Crystal record: Rh4IrAl5 (P4/mmm)

This crystal was modelled from Rh4CuAl5 (P4/mmm) by replacing Cu by Ir.

Method
Structure relaxed by r2SCAN in our DFT code. Relaxed separately: PBEsol (our DFT code) and the machine-learned potential PET-OMat-S.

Computing times, on virtual CPUs of a shared AMD EPYC server
Method | k-points | One run
r2SCAN (our DFT code) | 10×10×2 | 59 s on 1 CPU
PBEsol (our DFT code) | 10×10×2 | 27 s on 1 CPU
mBEEF (VASP) | 10×10×2 | not given
revTPSS (VASP) | 10×10×2 | not given
HSE06 (our DFT code) | 10×10×2 | 54 s on 4 CPUs
PET-OMat-S | n/a | under 1 s on 1 CPU
One run is the wall time to compute the 10-atom cell from scratch, at fixed geometry with those k-points, plus any analysis of its bands, orbitals and charges, which differs between methods.

The resistivity is only the part that phonons cause in a perfect, ordered crystal, by the Boltzmann equation with harmonic phonons and no thermal expansion. In tests, half of 74 compounds measured 1.1 to 2 times r2SCAN's value, or 1.2 to 2.1 times PBEsol's, in part from their defects. A quarter measured more, carbides often several times as much, and a few about a third less than was computed. Spin-orbit coupling is left out, and can matter with Ir: in tests with Ta, W, Re, Ir and Pt, leaving it out put the resistivity 4 to 36% low. The mean over directions is the inverse of the mean conductivity, and is near a polycrystal's value.

Properties
Property | Method and value
Formation energy (eV/atom) | r2SCAN gives −1.145, PBEsol gives −1.061, PET-OMat-S gives −1.060
Volume per atom (Å³) | r2SCAN gives 13.24, PBEsol gives 13.17, PET-OMat-S gives 13.54
Resistivity from phonons at 300 K (mean over directions), in μΩ cm | r2SCAN gives 5.3, PBEsol gives 5.4
Bulk modulus (GPa) | PBEsol gives 219, PET-OMat-S gives 197

It has no band gap in r2SCAN. It has none in HSE06 either.

Stability
At 0 K, r2SCAN finds no imaginary vibration in a supercell of 320 atoms.

Structure
The crystal is tetragonal (P4/mmm). Its primitive cell in POSCAR format:
Rh4IrAl5
1.0
2.9792 0 0
0 2.9792 0
0 0 14.9134
Al Ir Rh
5 1 4
Direct
0.5 0.5 0.5
0.5 0.5 0.1016
0.5 0.5 0.8984
0.5 0.5 0.3006
0.5 0.5 0.6994
0 0 0
0 0 0.2007
0 0 0.7993
0 0 0.4002
0 0 0.5998